Relaxed structures: Ti5Cr

Shear strain was applied to Ti5Cr between [001] and [010]. The strain is the decrease of the right angle between them, in hundredths of a radian. Only the atoms relaxed in the strained cells.

Ti5Cr (Cmmm), relaxed in PBEsol (VASP):
{"group": "Cmmm", "cell": {"a": 4.476, "b": 13.755, "c": 3.04}, "sites": [["Cr", "2c", 0, 0.5, 0.5], ["Ti", "2a", 0, 0, 0], ["Ti", "4i", 0, 0.3614, 0], ["Ti", "4j", 0, 0.1801, 0.5]]}

Ti5Cr (Cmmm), +1.5% shear strain between [001] and [010], relaxed in r2SCAN (VASP):
{"group": "C2/m", "cell": {"a": 13.931, "b": 4.525, "c": 3.079, "beta": 90.86}, "sites": [["Cr", "2d", 0, 0.5, 0.5], ["Ti", "2a", 0, 0, 0], ["Ti", "4i", 0.1371, 0.5, 0.9997], ["Ti", "4i", 0.181, 0, 0.5053]]}

Ti5Cr (Cmmm), +1.5% shear strain between [001] and [010], relaxed in PBEsol (VASP):
{"group": "C2/m", "cell": {"a": 13.756, "b": 4.476, "c": 3.04, "beta": 90.86}, "sites": [["Cr", "2d", 0, 0.5, 0.5], ["Ti", "2a", 0, 0, 0], ["Ti", "4i", 0.1386, 0.5, 0.9999], ["Ti", "4i", 0.1801, 0, 0.5056]]}

Ti5Cr (Cmmm), +3% shear strain between [001] and [010], relaxed in r2SCAN (VASP):
{"group": "C2/m", "cell": {"a": 13.932, "b": 4.525, "c": 3.079, "beta": 91.72}, "sites": [["Cr", "2d", 0, 0.5, 0.5], ["Ti", "2a", 0, 0, 0], ["Ti", "4i", 0.1371, 0.5, 0.9993], ["Ti", "4i", 0.181, 0, 0.5102]]}

Ti5Cr (Cmmm), +3% shear strain between [001] and [010], relaxed in PBEsol (VASP):
{"group": "C2/m", "cell": {"a": 13.757, "b": 4.476, "c": 3.041, "beta": 91.72}, "sites": [["Cr", "2d", 0, 0.5, 0.5], ["Ti", "2a", 0, 0, 0], ["Ti", "4i", 0.1387, 0.5, 0.9999], ["Ti", "4i", 0.18, 0, 0.5109]]}

Ti5Cr (Cmmm), +4.5% shear strain between [001] and [010], relaxed in r2SCAN (VASP):
{"group": "C2/m", "cell": {"a": 13.934, "b": 4.525, "c": 3.08, "beta": 92.58}, "sites": [["Cr", "2d", 0, 0.5, 0.5], ["Ti", "2a", 0, 0, 0], ["Ti", "4i", 0.1371, 0.5, 0.9987], ["Ti", "4i", 0.181, 0, 0.5148]]}

Ti5Cr (Cmmm), +4.5% shear strain between [001] and [010], relaxed in PBEsol (VASP):
{"group": "C2/m", "cell": {"a": 13.759, "b": 4.476, "c": 3.041, "beta": 92.58}, "sites": [["Cr", "2d", 0, 0.5, 0.5], ["Ti", "2a", 0, 0, 0], ["Ti", "4i", 0.1387, 0.5, 0.9998], ["Ti", "4i", 0.1799, 0, 0.5159]]}
